Relaxed structures: Ru2Co

Films of Ru2Co with (11-20) faces were cut to different thicknesses. Each has the bulk's composition, and bare surfaces. The in-plane lattice was held at the bulk's, and all atoms relaxed.

Ru2Co (P-6m2), spin-polarized, relaxed in r2SCAN:
{"group": "P-6m2", "cell": {"a": 2.662, "c": 12.439}, "sites": [["Co", "2i", "2/3", "1/3", 0.1635], ["Ru", "1c", "1/3", "2/3", 0], ["Ru", "1f", "2/3", "1/3", 0.5], ["Ru", "2h", "1/3", "2/3", 0.3294]]}

Ru2Co (P-6m2), spin-polarized, relaxed in PBEsol:
{"group": "P-6m2", "cell": {"a": 2.644, "c": 12.3}, "sites": [["Co", "2i", "2/3", "1/3", 0.1623], ["Ru", "1c", "1/3", "2/3", 0], ["Ru", "1f", "2/3", "1/3", 0.5], ["Ru", "2h", "1/3", "2/3", 0.3272]]}

The (11-20) surface of Ru2Co (P-6m2), 4.0 Å film, spin-polarized, relaxed in r2SCAN:
18
Lattice="12.4407 0 0 0 4.6101 0 0 0 15.6441" pbc="T T F"
Ru 0 0.717 6.589
Ru 4.126 0.686 6.578
Ru 8.314 0.686 6.578
Ru 6.22 3.887 6.575
Co 2.049 3.958 6.659
Co 10.392 3.958 6.659
Co 2.062 1.52 7.822
Co 10.379 1.52 7.822
Ru 6.22 1.612 7.822
Ru 0 3.046 7.822
Ru 4.095 3.004 7.822
Ru 8.346 3.004 7.822
Co 2.049 3.958 8.985
Co 10.392 3.958 8.985
Ru 0 0.717 9.055
Ru 4.126 0.686 9.066
Ru 8.314 0.686 9.066
Ru 6.22 3.887 9.069

The (11-20) surface of Ru2Co (P-6m2), 4.0 Å film, spin-polarized, relaxed in PBEsol:
18
Lattice="12.3004 0 0 0 4.5797 0 0 0 15.6441" pbc="T T F"
Ru 0 0.694 6.608
Ru 4.043 0.65 6.603
Ru 8.258 0.65 6.603
Ru 6.15 3.875 6.589
Co 2.022 3.933 6.683
Co 10.279 3.933 6.683
Ru 6.15 1.595 7.822
Co 1.999 1.653 7.822
Co 10.301 1.653 7.822
Ru 4.039 2.932 7.822
Ru 8.261 2.932 7.822
Ru 0 2.98 7.822
Ru 0 0.694 9.036
Ru 4.043 0.65 9.042
Ru 8.258 0.65 9.042
Co 2.022 3.933 8.961
Co 10.279 3.933 8.961
Ru 6.15 3.875 9.055

The (11-20) surface of Ru2Co (P-6m2), 5.3 Å film, spin-polarized, relaxed in r2SCAN (doubtful):
24
Lattice="12.4407 0 0 0 4.6101 0 0 0 16.9662" pbc="T T F"
Ru 4.111 0.715 6.537
Ru 8.329 0.715 6.537
Ru 0 0.757 6.52
Ru 6.22 3.791 6.509
Co 2.064 3.937 6.78
Co 10.377 3.937 6.78
Ru 6.22 1.528 7.792
Co 2.07 1.577 7.755
Co 10.371 1.577 7.755
Ru 4.151 3.032 7.806
Ru 8.29 3.032 7.806
Ru 0 3.061 7.83
Ru 0 0.756 9.136
Ru 4.151 0.727 9.16
Ru 8.29 0.727 9.16
Ru 6.22 3.833 9.174
Co 2.07 3.882 9.211
Co 10.371 3.882 9.211
Co 2.064 1.632 10.186
Co 10.377 1.632 10.186
Ru 4.111 3.021 10.429
Ru 8.329 3.021 10.429
Ru 0 3.062 10.446
Ru 6.22 1.486 10.457

The (11-20) surface of Ru2Co (P-6m2), 5.3 Å film, spin-polarized, relaxed in PBEsol:
24
Lattice="12.3004 0 0 0 4.5797 0 0 0 16.9662" pbc="T T F"
Ru 0 0.724 6.618
Ru 4.05 0.672 6.572
Ru 8.25 0.672 6.572
Ru 6.15 3.812 6.561
Co 2.014 3.934 6.774
Co 10.287 3.934 6.774
Ru 6.15 1.534 7.802
Co 2.028 1.61 7.796
Co 10.273 1.61 7.796
Ru 0 3 7.828
Ru 4.06 2.988 7.815
Ru 8.24 2.988 7.815
Ru 0 0.71 9.138
Ru 4.06 0.698 9.151
Ru 8.24 0.698 9.151
Ru 6.15 3.824 9.164
Co 2.028 3.9 9.17
Co 10.273 3.9 9.17
Co 2.014 1.644 10.193
Co 10.287 1.644 10.193
Ru 0 3.014 10.348
Ru 6.15 1.522 10.405
Ru 4.05 2.962 10.394
Ru 8.25 2.962 10.394

The (11-20) surface of Ru2Co (P-6m2), 6.6 Å film, spin-polarized, relaxed in r2SCAN:
30
Lattice="12.4407 0 0 0 4.6101 0 0 0 18.2882" pbc="T T F"
Ru 4.094 0.749 6.542
Ru 8.347 0.749 6.542
Ru 6.22 3.823 6.52
Ru 0 0.749 6.579
Co 2.055 3.921 6.733
Co 10.386 3.921 6.733
Co 2.06 1.525 7.833
Ru 6.22 1.549 7.771
Co 10.381 1.525 7.833
Ru 0 3.041 7.794
Ru 4.129 3.044 7.792
Ru 8.312 3.044 7.792
Ru 0 0.759 9.144
Ru 4.146 0.766 9.144
Ru 8.295 0.766 9.144
Ru 6.22 3.823 9.144
Co 2.056 3.876 9.144
Co 10.385 3.876 9.144
Co 2.06 1.525 10.455
Ru 6.22 1.549 10.517
Co 10.381 1.525 10.455
Ru 0 3.041 10.494
Ru 4.129 3.044 10.496
Ru 8.312 3.044 10.496
Co 2.055 3.921 11.555
Co 10.386 3.921 11.555
Ru 0 0.749 11.71
Ru 4.094 0.749 11.746
Ru 8.347 0.749 11.746
Ru 6.22 3.823 11.768

The (11-20) surface of Ru2Co (P-6m2), 6.6 Å film, spin-polarized, relaxed in PBEsol:
30
Lattice="12.3004 0 0 0 4.5797 0 0 0 18.2882" pbc="T T F"
Ru 6.15 3.794 6.541
Ru 0 0.729 6.604
Ru 4.038 0.701 6.569
Ru 8.263 0.701 6.569
Co 2.015 3.914 6.755
Co 10.285 3.914 6.755
Ru 6.15 1.53 7.789
Ru 0 3.013 7.804
Ru 4.058 2.987 7.793
Ru 8.243 2.987 7.793
Co 2.014 1.607 7.861
Co 10.286 1.607 7.861
Ru 4.055 0.741 9.144
Ru 8.246 0.741 9.144
Ru 0 0.77 9.144
Co 2.019 3.839 9.144
Ru 6.15 3.795 9.144
Co 10.281 3.839 9.144
Co 2.014 1.607 10.427
Co 10.286 1.607 10.427
Ru 6.15 1.53 10.499
Ru 0 3.013 10.484
Ru 4.058 2.987 10.496
Ru 8.243 2.987 10.496
Co 2.015 3.914 11.533
Co 10.285 3.914 11.533
Ru 0 0.729 11.684
Ru 4.038 0.701 11.719
Ru 8.263 0.701 11.719
Ru 6.15 3.794 11.747

The (11-20) surface of Ru2Co (P-6m2), 7.9 Å film, spin-polarized, relaxed in r2SCAN:
36
Lattice="12.4407 0 0 0 4.6101 0 0 0 19.6103" pbc="T T F"
Ru 4.089 0.756 6.523
Ru 8.351 0.756 6.523
Ru 6.22 3.829 6.52
Ru 0 0.763 6.552
Co 2.048 3.962 6.803
Co 10.393 3.962 6.803
Ru 6.22 1.544 7.746
Co 2.053 1.553 7.83
Co 10.387 1.553 7.83
Ru 0 3.045 7.837
Ru 4.132 3.046 7.798
Ru 8.309 3.046 7.798
Ru 0 0.725 9.109
Ru 4.132 0.744 9.102
Ru 8.308 0.744 9.102
Ru 6.22 3.809 9.118
Co 2.06 3.827 9.211
Co 10.38 3.827 9.211
Co 2.06 1.522 10.399
Co 10.38 1.522 10.399
Ru 6.22 1.504 10.492
Ru 0 3.03 10.501
Ru 4.132 3.049 10.508
Ru 8.308 3.049 10.508
Ru 0 0.74 11.774
Ru 4.132 0.741 11.812
Ru 8.309 0.741 11.812
Co 2.053 3.858 11.78
Co 10.387 3.858 11.78
Ru 6.22 3.849 11.865
Co 2.048 1.657 12.807
Co 10.393 1.657 12.807
Ru 6.22 1.524 13.09
Ru 0 3.068 13.058
Ru 4.089 3.061 13.087
Ru 8.351 3.061 13.087

The (11-20) surface of Ru2Co (P-6m2), 7.9 Å film, spin-polarized, relaxed in PBEsol:
36
Lattice="12.3004 0 0 0 4.5797 0 0 0 19.6103" pbc="T T F"
Ru 4.047 0.72 6.547
Ru 8.253 0.72 6.547
Ru 6.15 3.781 6.521
Ru 0 0.76 6.596
Co 2.016 3.926 6.807
Co 10.284 3.926 6.807
Ru 6.15 1.526 7.784
Ru 0 3.026 7.84
Ru 4.06 2.997 7.803
Ru 8.24 2.997 7.803
Co 2.016 1.6 7.855
Co 10.285 1.6 7.855
Ru 4.052 0.73 9.117
Ru 8.248 0.73 9.117
Ru 0 0.753 9.124
Ru 6.15 3.787 9.12
Co 2.014 3.82 9.203
Co 10.287 3.82 9.203
Co 2.014 1.53 10.407
Co 10.287 1.53 10.407
Ru 6.15 1.497 10.49
Ru 0 3.043 10.486
Ru 4.052 3.019 10.494
Ru 8.248 3.019 10.494
Ru 0 0.736 11.771
Ru 4.06 0.707 11.808
Ru 8.24 0.707 11.808
Ru 6.15 3.815 11.826
Co 2.016 3.89 11.755
Co 10.285 3.89 11.755
Co 2.016 1.636 12.803
Co 10.284 1.636 12.803
Ru 0 3.05 13.014
Ru 6.15 1.491 13.089
Ru 4.047 3.009 13.063
Ru 8.253 3.009 13.063
